Orthorhombic Pt5Cu2Al7 from first principles

Pt5Cu2Al7 was derived from Ni5Cu2Al7 (Cmmm; itself made from NiAl by substitution) by replacing Ni by Pt.

The geometry is from PBEsol (Quantum ESPRESSO, 45 Ry cutoff) under symmetry constraints. Values from the machine-learned potential PET-OMat-S follow a separate relaxation.

Computing times, on virtual CPUs of a shared Intel Xeon server
Method | k-points | One run
PBEsol (Quantum ESPRESSO) | 10×7×7 | 3.7 min on 16 CPUs
r2SCAN (VASP) | 10×7×7 | not given
PET-OMat-S | n/a | under 1 s on 1 CPU
One run is the wall time to compute the 14-atom cell from scratch, at fixed geometry with those k-points, plus any analysis of its bands, orbitals and charges, which differs between methods.

The density of states is a broadened average over interpolated bands, and can be 20% or more from the value at the Fermi level itself.

{"space_group": "Cmmm (No. 65)", "abc_angstrom": [4.096, 28.722, 3.307], "angles": [90, 90, 90], "sites": [["Al", "4j", 0, 0.2133, 0.5], ["Al", "4j", 0, 0.357, 0.5], ["Al", "4j", 0, 0.0732, 0.5], ["Al", "2c", 0, 0.5, 0.5], ["Pt", "4i", 0, 0.2864, 0], ["Pt", "4i", 0, 0.4278, 0], ["Pt", "2a", 0, 0, 0], ["Cu", "4i", 0, 0.1435, 0]]}

Formation energy (eV/atom): PBEsol gives −0.758, PET-OMat-S gives −0.755
Volume per atom (Å³): PBEsol gives 13.89, PET-OMat-S gives 14.35
Bulk modulus (GPa): PET-OMat-S gives 160
Density of states within 0.4 eV of E_F (states/eV per atom): PBEsol gives 0.25

It has no band gap in PBEsol. The force field EAM has no result, as it relaxes the parent to another structure.

At 0 K, PET-OMat-S finds a vibration that is very soft or unstable.